Relaxed structures: TaAgAl2

In TaAgAl2, every Al atom was replaced by Co or Cu. Each began in the structure of TaAgAl2, and the atoms and the lattice relaxed within its symmetry.

TaAgAl2 (P4/mmm), relaxed in r2SCAN (our DFT code):
{"group": "P4/mmm", "cell": {"a": 2.843, "c": 8.107}, "sites": [["Ag", "1b", 0, 0, 0.5], ["Al", "2h", 0.5, 0.5, 0.2496], ["Ta", "1a", 0, 0, 0]]}

TaAgAl2 (P4/mmm), relaxed in PBEsol (our DFT code):
{"group": "P4/mmm", "cell": {"a": 2.835, "c": 8.035}, "sites": [["Ag", "1b", 0, 0, 0.5], ["Al", "2h", 0.5, 0.5, 0.2509], ["Ta", "1a", 0, 0, 0]]}

TaAgAl2 (P4/mmm), relaxed in LDA (GPAW):
{"group": "P4/mmm", "cell": {"a": 2.813, "c": 7.95}, "sites": [["Ag", "1b", 0, 0, 0.5], ["Al", "2h", 0.5, 0.5, 0.2519], ["Ta", "1a", 0, 0, 0]]}

TaAgAl2 (P4/mmm), relaxed in OFR2 (VASP):
{"group": "P4/mmm", "cell": {"a": 2.831, "c": 8.058}, "sites": [["Ag", "1b", 0, 0, 0.5], ["Al", "2h", 0.5, 0.5, 0.2507], ["Ta", "1a", 0, 0, 0]]}

TaAgAl2 (P4/mmm), relaxed in rSCAN (VASP):
{"group": "P4/mmm", "cell": {"a": 2.842, "c": 8.115}, "sites": [["Ag", "1b", 0, 0, 0.5], ["Al", "2h", 0.5, 0.5, 0.2491], ["Ta", "1a", 0, 0, 0]]}

TaAgCo2 (P4/mmm), relaxed in r2SCAN (our DFT code):
{"group": "P4/mmm", "cell": {"a": 3.059, "c": 5.877}, "sites": [["Ag", "1b", 0, 0, 0.5], ["Co", "2h", 0.5, 0.5, 0.2256], ["Ta", "1a", 0, 0, 0]]}

TaAgCo2 (P4/mmm), relaxed in PBEsol (our DFT code):
{"group": "P4/mmm", "cell": {"a": 3.055, "c": 5.792}, "sites": [["Ag", "1b", 0, 0, 0.5], ["Co", "2h", 0.5, 0.5, 0.2276], ["Ta", "1a", 0, 0, 0]]}

TaAgCo2 (P4/mmm), relaxed in LDA (GPAW):
{"group": "P4/mmm", "cell": {"a": 3.037, "c": 5.696}, "sites": [["Ag", "1b", 0, 0, 0.5], ["Co", "2h", 0.5, 0.5, 0.2295], ["Ta", "1a", 0, 0, 0]]}

TaAgCo2 (P4/mmm), relaxed in OFR2 (VASP):
{"group": "P4/mmm", "cell": {"a": 3.054, "c": 5.811}, "sites": [["Ag", "1b", 0, 0, 0.5], ["Co", "2h", 0.5, 0.5, 0.2275], ["Ta", "1a", 0, 0, 0]]}

TaAgCo2 (P4/mmm), relaxed in rSCAN (VASP):
{"group": "P4/mmm", "cell": {"a": 3.06, "c": 5.876}, "sites": [["Ag", "1b", 0, 0, 0.5], ["Co", "2h", 0.5, 0.5, 0.2253], ["Ta", "1a", 0, 0, 0]]}

TaAgCu2 (P4/mmm), relaxed in PBEsol (our DFT code):
{"group": "P4/mmm", "cell": {"a": 2.765, "c": 7.496}, "sites": [["Ag", "1b", 0, 0, 0.5], ["Cu", "2h", 0.5, 0.5, 0.2526], ["Ta", "1a", 0, 0, 0]]}

TaAgCu2 (P4/mmm), relaxed in LDA (GPAW):
{"group": "P4/mmm", "cell": {"a": 2.735, "c": 7.412}, "sites": [["Ag", "1b", 0, 0, 0.5], ["Cu", "2h", 0.5, 0.5, 0.2537], ["Ta", "1a", 0, 0, 0]]}

TaAgCu2 (P4/mmm), relaxed in OFR2 (VASP):
{"group": "P4/mmm", "cell": {"a": 2.784, "c": 7.426}, "sites": [["Ag", "1b", 0, 0, 0.5], ["Cu", "2h", 0.5, 0.5, 0.2527], ["Ta", "1a", 0, 0, 0]]}

TaAgCu2 (P4/mmm), relaxed in rSCAN (VASP):
{"group": "P4/mmm", "cell": {"a": 2.801, "c": 7.459}, "sites": [["Ag", "1b", 0, 0, 0.5], ["Cu", "2h", 0.5, 0.5, 0.2519], ["Ta", "1a", 0, 0, 0]]}

TaAgCo2 (P4/mmm), held on the lattice of TaAgAl2, relaxed in r2SCAN (our DFT code):
{"group": "P4/mmm", "cell": {"a": 2.842, "c": 8.108}, "sites": [["Ag", "1b", 0, 0, 0.5], ["Co", "2h", 0.5, 0.5, 0.1991], ["Ta", "1a", 0, 0, 0]]}

TaAgCo2 (P4/mmm), held on the lattice of TaAgAl2, relaxed in PBEsol (our DFT code):
{"group": "P4/mmm", "cell": {"a": 2.835, "c": 8.035}, "sites": [["Ag", "1b", 0, 0, 0.5], ["Co", "2h", 0.5, 0.5, 0.2047], ["Ta", "1a", 0, 0, 0]]}

TaAgCo2 (P4/mmm), held on the lattice of TaAgAl2, relaxed in LDA (GPAW):
{"group": "P4/mmm", "cell": {"a": 2.813, "c": 7.951}, "sites": [["Ag", "1b", 0, 0, 0.5], ["Co", "2h", 0.5, 0.5, 0.2091], ["Ta", "1a", 0, 0, 0]]}

TaAgCo2 (P4/mmm), held on the lattice of TaAgAl2, relaxed in OFR2 (VASP):
{"group": "P4/mmm", "cell": {"a": 2.831, "c": 8.058}, "sites": [["Ag", "1b", 0, 0, 0.5], ["Co", "2h", 0.5, 0.5, 0.2029], ["Ta", "1a", 0, 0, 0]]}

TaAgCo2 (P4/mmm), held on the lattice of TaAgAl2, relaxed in rSCAN (VASP):
{"group": "P4/mmm", "cell": {"a": 2.842, "c": 8.115}, "sites": [["Ag", "1b", 0, 0, 0.5], ["Co", "2h", 0.5, 0.5, 0.1999], ["Ta", "1a", 0, 0, 0]]}
